Relaxed structures: Pt3Cu2Al10

One point defect at a time was put into Pt3Cu2Al10: Al vacancy (next to 6 Al, 2 Cu and 2 Pt); H interstitial. The perfect cell has 30 atoms. Its lattice was held, and the atoms relaxed.

Pt3Cu2Al10 (I4/mmm), relaxed in r2SCAN:
{"group": "I4/mmm", "cell": {"a": 4.121, "c": 29.35}, "sites": [["Al", "4d", 0, 0.5, 0.25], ["Al", "8g", 0, 0.5, 0.0511], ["Al", "8g", 0, 0.5, 0.1531], ["Cu", "4e", 0, 0, 0.2979], ["Pt", "2b", 0, 0, 0.5], ["Pt", "4e", 0, 0, 0.1026]]}

Pt3Cu2Al10 (I4/mmm), relaxed in PBEsol:
{"group": "I4/mmm", "cell": {"a": 4.116, "c": 29.304}, "sites": [["Al", "4d", 0, 0.5, 0.25], ["Al", "8g", 0, 0.5, 0.0511], ["Al", "8g", 0, 0.5, 0.1531], ["Cu", "4e", 0, 0, 0.2979], ["Pt", "2b", 0, 0, 0.5], ["Pt", "4e", 0, 0, 0.1026]]}

A neutral Al vacancy (next to 6 Al, 2 Cu and 2 Pt) in Pt3Cu2Al10 (I4/mmm), 30-atom cell, relaxed in r2SCAN:
29
Lattice="-4.1215 4.1215 0 -4.1215 -4.1215 0 2.0607 2.0607 14.6749" pbc="T T T"
Al -4.121 -2.061 1.497
Al -6.182 0 1.483
Al -2.061 0 1.503
Al -4.121 2.061 1.499
Pt -4.122 0.003 3.004
Pt -4.121 4.119 3.004
Al -4.121 -2.061 4.485
Al -6.182 0 4.502
Al -2.061 0 4.505
Al -4.121 2.061 4.514
Cu -2.066 -2.062 5.949
Cu -2.056 2.062 5.949
Al -4.121 -2.061 7.32
Al -2.061 0 7.358
Al -4.121 2.061 7.381
Al -2.061 4.121 7.36
Cu -4.121 -0.018 8.745
Cu -0.001 0.018 8.745
Al -2.061 0 10.196
Al 0 2.061 10.161
Al -2.061 4.121 10.196
Pt -2.085 -2.06 11.681
Pt -2.037 2.06 11.681
Al -4.121 2.061 13.138
Al 0 2.061 13.143
Al -2.061 0 13.164
Al -2.061 4.121 13.162
Pt 0.001 0.01 14.649
Pt -0.001 4.112 14.649

A neutral Al vacancy (next to 6 Al, 2 Cu and 2 Pt) in Pt3Cu2Al10 (I4/mmm), 30-atom cell, relaxed in PBEsol:
29
Lattice="-4.1161 4.1161 0 -4.1161 -4.1161 0 2.0581 2.0581 14.6519" pbc="T T T"
Al -4.116 -2.058 1.494
Al -6.174 0 1.48
Al -2.058 0 1.499
Al -4.116 2.058 1.496
Pt -4.117 0.003 3
Pt -4.116 4.113 3
Al -4.116 -2.058 4.481
Al -6.174 0 4.496
Al -2.058 0 4.499
Al -4.116 2.058 4.51
Cu -2.062 -2.059 5.942
Cu -2.054 2.059 5.942
Al -4.116 -2.058 7.315
Al -2.058 0 7.345
Al -2.058 4.116 7.347
Al -4.116 2.058 7.381
Cu -4.116 -0.013 8.737
Cu -0.001 0.013 8.737
Al 0 2.058 10.146
Al -2.058 0 10.177
Al -2.058 4.116 10.177
Pt -2.078 -2.057 11.656
Pt -2.038 2.057 11.656
Al -2.058 0 13.141
Al -4.116 2.058 13.108
Al 0 2.058 13.119
Al -2.058 4.116 13.139
Pt 0.001 0.009 14.626
Pt -0.001 4.107 14.626

A neutral H interstitial in Pt3Cu2Al10 (I4/mmm), 30-atom cell, relaxed in r2SCAN:
{"group": "Amm2", "cell": {"a": 5.829, "b": 29.35, "c": 5.829}, "sites": [["Al", "8f", 0.2475, 0.0508, 0.7501], ["Al", "8f", 0.2492, 0.1536, 0.2487], ["Al", "8f", 0.2497, 0.1535, 0.7491], ["Al", "8f", 0.2498, 0.25, 0.7488], ["Al", "8f", 0.257, 0.0534, 0.2554], ["Cu", "4d", 0, 0.2024, 0.9987], ["Cu", "4e", 0.5, 0.2023, 0.4988], ["H", "2a", 0, 0, 0.2908], ["Pt", "2a", 0, 0, 0.0108], ["Pt", "2b", 0.5, 0, 0.5004], ["Pt", "4d", 0, 0.1036, 0.5006], ["Pt", "4e", 0.5, 0.1032, 0.9974]]}

A neutral H interstitial in Pt3Cu2Al10 (I4/mmm), 30-atom cell, relaxed in PBEsol:
{"group": "Amm2", "cell": {"a": 5.821, "b": 29.304, "c": 5.821}, "sites": [["Al", "8f", 0.2476, 0.0508, 0.7503], ["Al", "8f", 0.2493, 0.1537, 0.2485], ["Al", "8f", 0.2497, 0.1536, 0.7489], ["Al", "8f", 0.2498, 0.25, 0.7486], ["Al", "8f", 0.2571, 0.0534, 0.255], ["Cu", "4d", 0, 0.2025, 0.9986], ["Cu", "4e", 0.5, 0.2023, 0.4985], ["H", "2a", 0, 0, 0.295], ["Pt", "2a", 0, 0, 0.0117], ["Pt", "2b", 0.5, 0, 0.5004], ["Pt", "4d", 0, 0.1036, 0.5006], ["Pt", "4e", 0.5, 0.1033, 0.9969]]}
